Relaxed structures: InGa3O6

Biaxial strain was applied to InGa3O6 in the (001) plane. Positive strain is tensile. Indices refer to the conventional cell of the ordered crystal (Cm). The atoms and the rest of the lattice relaxed, so that the only stress is the imposed one.

InGa3O6 (Cm), +0.5% biaxial strain in the (001) plane, relaxed in PBE (VASP):
{"group": "Cm", "cell": {"a": 12.87, "b": 3.193, "c": 5.993, "beta": 102.95}, "sites": [["Ga", "2a", 0.0856, 0, 0.7916], ["Ga", "2a", 0.3463, 0, 0.6922], ["Ga", "2a", 0.4051, 0.5, 0.2026], ["In", "2a", 0.1559, 0.5, 0.3193], ["O", "2a", 0.0057, 0.5, 0.7395], ["O", "2a", 0.164, 0, 0.0895], ["O", "2a", 0.1778, 0, 0.5836], ["O", "2a", 0.3324, 0.5, 0.4463], ["O", "2a", 0.3437, 0.5, 0.8881], ["O", "2a", 0.4835, 0, 0.2473]]}

InGa3O6 (Cm), +1% biaxial strain in the (001) plane, relaxed in PBE (VASP):
{"group": "Cm", "cell": {"a": 12.934, "b": 3.209, "c": 5.978, "beta": 103.03}, "sites": [["Ga", "2a", 0.0849, 0, 0.7904], ["Ga", "2a", 0.3466, 0, 0.6924], ["Ga", "2a", 0.406, 0.5, 0.2037], ["In", "2a", 0.1559, 0.5, 0.3192], ["O", "2a", 0.0056, 0.5, 0.7391], ["O", "2a", 0.1628, 0, 0.0895], ["O", "2a", 0.1778, 0, 0.5838], ["O", "2a", 0.3322, 0.5, 0.4457], ["O", "2a", 0.3444, 0.5, 0.8883], ["O", "2a", 0.4837, 0, 0.248]]}

InGa3O6 (Cm), +1.5% biaxial strain in the (001) plane, relaxed in PBE (VASP):
{"group": "Cm", "cell": {"a": 12.998, "b": 3.225, "c": 5.963, "beta": 103.12}, "sites": [["Ga", "2a", 0.0844, 0, 0.7893], ["Ga", "2a", 0.3469, 0, 0.6925], ["Ga", "2a", 0.4068, 0.5, 0.2047], ["In", "2a", 0.1559, 0.5, 0.3193], ["O", "2a", 0.0056, 0.5, 0.7387], ["O", "2a", 0.1616, 0, 0.0897], ["O", "2a", 0.1778, 0, 0.584], ["O", "2a", 0.332, 0.5, 0.445], ["O", "2a", 0.3452, 0.5, 0.8882], ["O", "2a", 0.4838, 0, 0.2486]]}

InGa3O6 (Cm), +1.5% biaxial strain in the (001) plane, other dimensions held, relaxed in PBE (VASP):
{"group": "Cm", "cell": {"a": 12.998, "b": 3.225, "c": 6.014, "beta": 103.06}, "sites": [["Ga", "2a", 0.0851, 0, 0.7909], ["Ga", "2a", 0.3473, 0, 0.692], ["Ga", "2a", 0.4061, 0.5, 0.2032], ["In", "2a", 0.1556, 0.5, 0.3203], ["O", "2a", 0.0061, 0.5, 0.7385], ["O", "2a", 0.1609, 0, 0.0907], ["O", "2a", 0.1779, 0, 0.5845], ["O", "2a", 0.3319, 0.5, 0.4444], ["O", "2a", 0.3458, 0.5, 0.8875], ["O", "2a", 0.4832, 0, 0.2481]]}
